Relaxed structures: SnS2

In a sheet of SnS2, every Sn atom was replaced by Ti, Zr, Hf or W. Each began in the structure of SnS2, and the atoms and the in-plane lattice relaxed within its symmetry.

A sheet of WS2, unstable to distortion according to a learned potential, relaxed in r2SCAN (GPAW):
3
Lattice="3.2323 0 0 -1.6162 2.7993 0 0 0 15.9337" pbc="T T F"
S 0 0 6.425
W 1.616 0.933 7.967
S 0 1.866 9.509

A sheet of TiS2, held on the lattice of SnS2, relaxed in r2SCAN (GPAW):
3
Lattice="3.667 0 0 -1.8335 3.1757 0 0 0 15.9576" pbc="T T F"
S 0 0 6.677
Ti 1.834 1.059 7.979
S 0 2.117 9.281
